Relaxed structures: KYS2

Hydrostatic pressure was applied to KYS2. The atoms and the lattice relaxed at each pressure.

KYS2 (R-3m), at 1 GPa, relaxed in PBE (GPAW):
{"group": "R-3m", "cell": {"a": 4.02, "c": 21.848}, "sites": [["K", "3b", 0, 0, 0.5], ["S", "6c", 0, 0, 0.2654], ["Y", "3a", 0, 0, 0]]}

KYS2 (R-3m), at 2 GPa, relaxed in PBE (GPAW):
{"group": "R-3m", "cell": {"a": 3.996, "c": 21.674}, "sites": [["K", "3b", 0, 0, 0.5], ["S", "6c", 0, 0, 0.2649], ["Y", "3a", 0, 0, 0]]}

KYS2 (R-3m), at 3 GPa, relaxed in PBE (GPAW):
{"group": "R-3m", "cell": {"a": 3.974, "c": 21.516}, "sites": [["K", "3b", 0, 0, 0.5], ["S", "6c", 0, 0, 0.2644], ["Y", "3a", 0, 0, 0]]}
